Relaxed structures: Ta2Mo2CN3

The amount of Bi in Ta2Mo2CN3 was varied, by putting it in place of one Mo atom (site 1 of 2) in cells of 32 and 16 atoms. In each cell the atoms and the lattice relaxed.

Bi substituting for Mo (site 1 of 2) in Ta2Mo2CN3 (P3m1), 12.5% Bi, relaxed in PBEsol (VASP):
32
Lattice="2.9486 -5.1075 -0.0001 -5.9044 -0.0041 0.004 0.0078 0.0043 -11.4778" pbc="T T T"
N 1.487 -4.177 -10.27
N 0.08 -1.73 -10.265
N -3.055 -1.765 -10.176
N -1.461 -4.247 -9.948
Mo -2.966 -3.399 -8.656
Mo 0.015 -3.396 -8.651
Mo -4.427 -0.869 -8.656
Bi -1.453 -0.838 -8.636
N -1.476 -4.258 -7.356
N 1.473 -4.146 -7.069
N -3.037 -1.754 -7.073
N 0.095 -1.759 -7.069
Ta -2.942 -3.412 -5.723
Ta -0.013 -3.413 -5.721
Ta -1.476 -0.853 -5.701
Ta -4.425 -0.843 -5.723
C -1.477 -2.55 -4.268
C 1.478 -2.552 -4.318
C -2.947 -0.005 -4.268
C -0.002 -0.002 -4.271
Ta -2.958 -3.408 -2.842
Ta 0.012 -3.398 -2.846
Ta -4.43 -0.858 -2.842
Ta -1.471 -0.849 -2.842
N -2.951 -5.11 -1.385
N -0.007 -5.097 -1.437
N -1.47 -2.568 -1.442
N -4.414 -2.547 -1.356
Mo -0.116 -3.466 -0.011
Mo -2.82 -3.413 -0.006
Mo -1.569 -0.914 -0.027
Mo -4.366 -0.734 -0.006

Bi substituting for Mo (site 1 of 2) in Ta2Mo2CN3 (P3m1), 25% Bi, relaxed in PBEsol (VASP):
16
Lattice="1.4921 -2.5844 0 -2.9842 0 0 0 0 -24.154" pbc="T T T"
Mo -1.504 -0.966 -23.909
N -0.012 -1.827 -22.491
Mo -1.504 -0.966 -21.177
N -0.012 -1.827 -19.812
Ta -1.504 -0.966 -18.336
C -0.012 -0.104 -16.922
Ta -1.504 -0.966 -15.474
N -0.012 -0.104 -14.1
Mo -1.504 -0.966 -12.643
N -0.012 -1.827 -11.499
Bi -0.012 -1.827 -9.184
N -0.012 -1.827 -6.463
Ta -1.504 -0.966 -5.428
C -0.012 -0.104 -3.963
Ta -1.504 -0.966 -2.57
N -0.012 -0.104 -1.13
